Cubic MgPtTe from first principles

The starting structure is a calculated one from the Open Quantum Materials Database.

The geometry is from PBEsol (our DFT code, 420 eV cutoff) under symmetry constraints. Values from the machine-learned potential PET-MAD-S 1.6 follow a separate relaxation.

Computing times, on virtual CPUs of a shared AMD EPYC server
Method | k-points | One run
PBEsol (our DFT code) | 10×10×10 | 19 s on 1 CPU
r2SCAN (our DFT code) | 10×10×10 | 25 s on 1 CPU
v2-sregTM (VASP) | 10×10×10 | not given
HSE06 (our DFT code) | 8×8×8 | 44 s on 2 CPUs
PET-MAD-S 1.6 | n/a | under 1 s on 1 CPU
One run is the wall time to compute the 3-atom cell from scratch, at fixed geometry with those k-points, plus any analysis of its bands, orbitals and charges, which differs between methods.

The plasma energy is the unscreened one, from the bands' slopes on the Fermi surface, which was sampled on a fine grid of its own, and not on the k-mesh. It is not the plasmon's energy, which is shifted by transitions between bands. Among metals that have been measured, Drude fits to optical data mostly come within 10% of such values for simple and noble metals. They are up to about 40% lower for transition metals and their compounds, and lower still for strongly correlated ones. Spin-orbit coupling can matter with Pt: in tests on metals with 5d elements, it lowered the plasma energy by 5% typically and 17% at most. The resistivity is only the part that phonons cause in a perfect, ordered crystal, by the Boltzmann equation with harmonic phonons and no thermal expansion. ABINIT's is scaled to our DFT code's PBEsol plasma energy. In tests, half of 74 compounds measured 1.1 to 2 times r2SCAN's value, or 1.2 to 2.1 times PBEsol's, in part from their defects. A quarter measured more, carbides often several times as much, and a few about a third less than was computed. Spin-orbit coupling is left out, and can matter with Pt: in tests with Ta, W, Re, Ir and Pt, leaving it out put the resistivity 4 to 36% low.

Method | Formation energy (eV/atom) | Volume per atom (Å³) | Resistivity from phonons at 300 K (mean over directions), in μΩ cm | Drude plasma energy (mean over directions), in eV
PBEsol | −0.652 | 21.13 | 28.8 | 2.95
PET-MAD-S 1.6 | −0.726 | 21.60 | n/a | n/a

It has no band gap in PBEsol, and the states at the Fermi level are mainly Te p and Pt d. It has none in HSE06 either. r2SCAN in our DFT code disagrees on the resistivity from phonons at 300 K (mean over directions), giving 44.4 μΩ cm.

At 0 K, PBEsol finds no imaginary vibration in a supercell of 192 atoms.

The crystal is cubic (F-43m). Its primitive cell in POSCAR format:
MgPtTe
1.0
0 3.1648 3.1648
3.1648 0 3.1648
3.1648 3.1648 0
Mg Te Pt
1 1 1
Direct
0 0 0
0.5 0.5 0.5
0.75 0.75 0.75